Relaxed structures: SrRuFeGe2

One point defect at a time was put into SrRuFeGe2: Fe vacancy; Sr vacancy; Ru vacancy. The perfect cell has 25 atoms. Its lattice was held, and the atoms relaxed.

SrRuFeGe2 (I-4m2), spin-polarized, relaxed in r2SCAN:
{"group": "I-4m2", "cell": {"a": 4.063, "c": 11.359}, "sites": [["Fe", "2d", 0, 0.5, 0.75], ["Ge", "4e", 0, 0, 0.3712], ["Ru", "2c", 0, 0.5, 0.25], ["Sr", "2a", 0, 0, 0]]}

A neutral Fe vacancy in SrRuFeGe2 (I-4m2), 25-atom cell, spin-polarized, relaxed in r2SCAN:
{"group": "I-4", "cell": {"a": 9.084, "c": 11.359}, "sites": [["Fe", "8g", 0.1002, 0.296, 0.996], ["Ge", "4f", 0, 0.5, 0.6301], ["Ge", "8g", 0.0944, 0.813, 0.4056], ["Ge", "8g", 0.0945, 0.8031, 0.1249], ["Ru", "2a", 0, 0, 0], ["Ru", "8g", 0.1044, 0.3162, 0.5006], ["Sr", "2c", 0, 0.5, 0.25], ["Sr", "8g", 0.1028, 0.803, 0.7448]]}

A neutral Fe vacancy in SrRuFeGe2 (I-4m2), 25-atom cell, spin-polarized, relaxed in PBEsol:
{"group": "I-4", "cell": {"a": 9.137, "c": 10.797}, "sites": [["Fe", "8g", 0.0971, 0.2974, 0.997], ["Ge", "4f", 0, 0.5, 0.6251], ["Ge", "8g", 0.0978, 0.8039, 0.1239], ["Ge", "8g", 0.0998, 0.7997, 0.3961], ["Ru", "2a", 0, 0, 0], ["Ru", "8g", 0.105, 0.3104, 0.5], ["Sr", "2c", 0, 0.5, 0.25], ["Sr", "8g", 0.1009, 0.8025, 0.7437]]}

A neutral Sr vacancy in SrRuFeGe2 (I-4m2), 25-atom cell, spin-polarized, relaxed in r2SCAN:
{"group": "I-4", "cell": {"a": 9.084, "c": 11.359}, "sites": [["Fe", "2c", 0, 0.5, 0.25], ["Fe", "8g", 0.1006, 0.7998, 0.7491], ["Ge", "4e", 0, 0, 0.3719], ["Ge", "8g", 0.0978, 0.294, 0.1267], ["Ge", "8g", 0.0979, 0.2944, 0.8717], ["Ru", "2d", 0, 0.5, 0.75], ["Ru", "8g", 0.1003, 0.7981, 0.2522], ["Sr", "8g", 0.1013, 0.3023, 0.5003]]}

A neutral Sr vacancy in SrRuFeGe2 (I-4m2), 25-atom cell, spin-polarized, relaxed in PBEsol:
{"group": "I-4", "cell": {"a": 9.137, "c": 10.797}, "sites": [["Fe", "2c", 0, 0.5, 0.25], ["Fe", "8g", 0.0999, 0.7999, 0.7484], ["Ge", "4e", 0, 0, 0.3696], ["Ge", "8g", 0.0981, 0.2955, 0.8695], ["Ge", "8g", 0.0987, 0.2943, 0.1294], ["Ru", "2d", 0, 0.5, 0.75], ["Ru", "8g", 0.1003, 0.7987, 0.2522], ["Sr", "8g", 0.1006, 0.3019, 0.5]]}

A neutral Ru vacancy in SrRuFeGe2 (I-4m2), 25-atom cell, spin-polarized, relaxed in r2SCAN:
{"group": "I-4", "cell": {"a": 9.084, "c": 11.359}, "sites": [["Fe", "2a", 0, 0, 0], ["Fe", "8g", 0.1023, 0.3166, 0.4985], ["Ge", "4f", 0, 0.5, 0.1311], ["Ge", "8g", 0.0979, 0.8036, 0.8768], ["Ge", "8g", 0.0981, 0.8068, 0.5987], ["Ru", "8g", 0.0978, 0.2993, 0.0037], ["Sr", "2d", 0, 0.5, 0.75], ["Sr", "8g", 0.1038, 0.8057, 0.256]]}

A neutral Ru vacancy in SrRuFeGe2 (I-4m2), 25-atom cell, spin-polarized, relaxed in PBEsol:
{"group": "I-4", "cell": {"a": 9.137, "c": 10.797}, "sites": [["Fe", "2a", 0, 0, 0], ["Fe", "8g", 0.1035, 0.3126, 0.5008], ["Ge", "4f", 0, 0.5, 0.1204], ["Ge", "8g", 0.0917, 0.8183, 0.5874], ["Ge", "8g", 0.0943, 0.8009, 0.8804], ["Ru", "8g", 0.1038, 0.2981, 0.003], ["Sr", "2d", 0, 0.5, 0.75], ["Sr", "8g", 0.1026, 0.8009, 0.2529]]}
